Relaxed structures: GaAl3O6

One point defect at a time was put into GaAl3O6: O vacancy (site 1 of 6); Al vacancy (site 3 of 3). The perfect cell has 30 atoms. Its lattice was held, and the atoms relaxed.

A neutral O vacancy (site 1 of 6) in GaAl3O6 (Cm), 30-atom cell, relaxed in PBEsol (VASP):
29
Lattice="-0.6028 -3.199 -5.5179 -4.132 -2.5479 5.5172 -6.8691 2.874 -0.0008" pbc="T T T"
O -6.659 -1.618 -4.136
Ga -2.344 -2.111 -3.764
O -4.213 -2.572 -3.085
O -8.763 -0.659 -2.31
O -2.592 -0.645 -2.341
Al -4.405 -1.092 -1.759
Al -3.698 -3.943 -1.725
O -6.203 -1.541 -1.418
O -6.916 1.345 -1.407
Al -6.743 -3.194 -1.131
Al -7.444 -0.321 -1.135
Al -1.309 -0.326 -1.123
O -3.756 -2.436 -0.596
O -4.466 0.408 -0.62
O -7.204 -3.314 0.565
O -7.906 -0.422 0.57
O -1.779 -0.445 0.577
Al -10.198 -2.518 0.91
Al -4.102 -2.546 1.136
Al -4.818 0.347 1.112
O -4.626 -4.217 1.399
O -5.351 -1.319 1.42
Ga -7.213 -1.789 1.749
Ga -7.892 1.105 1.764
O -9.061 -2.242 2.395
O -2.903 -2.245 2.483
O -7.453 -0.303 3.199
Al -9.252 -0.813 3.734
O -4.887 -1.217 4.121

A neutral Al vacancy (site 3 of 3) in GaAl3O6 (Cm), 30-atom cell, spin-polarized, relaxed in PBEsol (VASP):
29
Lattice="-0.6028 -3.199 -5.5179 -4.132 -2.5479 5.5172 -6.8691 2.874 -0.0008" pbc="T T T"
Ga -2.389 -2.099 -3.763
O -4.253 -2.566 -3.075
O -2.57 -0.682 -2.36
O -8.749 -0.615 -2.394
Al -3.703 -3.959 -1.797
Al -4.401 -1.094 -1.766
O -6.214 -1.514 -1.423
O -6.962 1.304 -1.344
Al -6.749 -3.194 -1.158
Al -1.317 -0.321 -1.158
Al -7.51 -0.356 -1.143
O -3.785 -2.468 -0.615
O -9.757 -2.12 -0.487
O -4.135 0.213 -0.472
O -7.148 -3.304 0.55
O -8.044 -0.49 0.541
O -1.749 -0.41 0.552
Al -4.134 -2.522 1.114
Al -10.24 -2.529 1.167
Al -4.84 0.302 1.152
O -6.12 1.541 1.184
O -5.433 -1.343 1.38
O -4.615 -4.19 1.549
Ga -7.28 -1.791 1.813
Ga -8.019 1.035 1.802
O -2.974 -2.017 2.337
O -8.991 -2.47 2.382
O -7.262 -0.25 3.019
O -4.875 -1.223 4.128
